Relaxed structures: AgCuSn

The outermost plane of Sn on both faces of a (001) film of AgCuSn was replaced by Pd, In or Sb. The film has 12 atoms in its cell. They relaxed, at the in-plane lattice that an earlier step gave it.

A (001) film of AgCuSn, about 13 Å thick, relaxed in PBEsol (Quantum ESPRESSO):
12
Lattice="3.9771 0 0 0 3.9771 0 0 0 24.12" pbc="T T F"
Sn 0 0 6.456
Cu 1.989 1.989 6.895
Ag 1.989 0 8.737
Ag 0 1.989 8.737
Cu 1.989 1.989 10.589
Sn 0 0 10.944
Sn 1.989 1.989 13.176
Cu 0 0 13.531
Ag 1.989 0 15.383
Ag 0 1.989 15.383
Cu 0 0 17.225
Sn 1.989 1.989 17.664

A (001) film of AgCuSn, about 13 Å thick, with Pd for the outermost Sn, relaxed in PBEsol (Quantum ESPRESSO):
12
Lattice="3.9771 0 0 0 3.9771 0 0 0 24.1952" pbc="T T F"
Pd 0 0 6.883
Cu 1.989 1.989 6.994
Ag 1.989 0 8.789
Ag 0 1.989 8.789
Cu 1.989 1.989 10.637
Sn 0 0 10.97
Sn 1.989 1.989 13.226
Cu 0 0 13.558
Ag 1.989 0 15.406
Ag 0 1.989 15.406
Cu 0 0 17.201
Pd 1.989 1.989 17.313

A (001) film of AgCuSn, about 13 Å thick, with In for the outermost Sn, relaxed in PBEsol (Quantum ESPRESSO):
12
Lattice="3.9771 0 0 0 3.9771 0 0 0 24.1952" pbc="T T F"
In 0 0 6.491
Cu 1.989 1.989 6.924
Ag 1.989 0 8.757
Ag 0 1.989 8.757
Cu 1.989 1.989 10.575
Sn 0 0 11.029
Sn 1.989 1.989 13.166
Cu 0 0 13.62
Ag 1.989 0 15.438
Ag 0 1.989 15.438
Cu 0 0 17.271
In 1.989 1.989 17.705

A (001) film of AgCuSn, about 13 Å thick, with Sb for the outermost Sn, relaxed in PBEsol (Quantum ESPRESSO):
12
Lattice="3.9771 0 0 0 3.9771 0 0 0 24.1952" pbc="T T F"
Sb 0 0 6.481
Cu 1.989 1.989 6.942
Ag 1.989 0 8.766
Ag 0 1.989 8.766
Cu 1.989 1.989 10.605
Sn 0 0 10.996
Sn 1.989 1.989 13.2
Cu 0 0 13.59
Ag 1.989 0 15.43
Ag 0 1.989 15.43
Cu 0 0 17.253
Sb 1.989 1.989 17.714
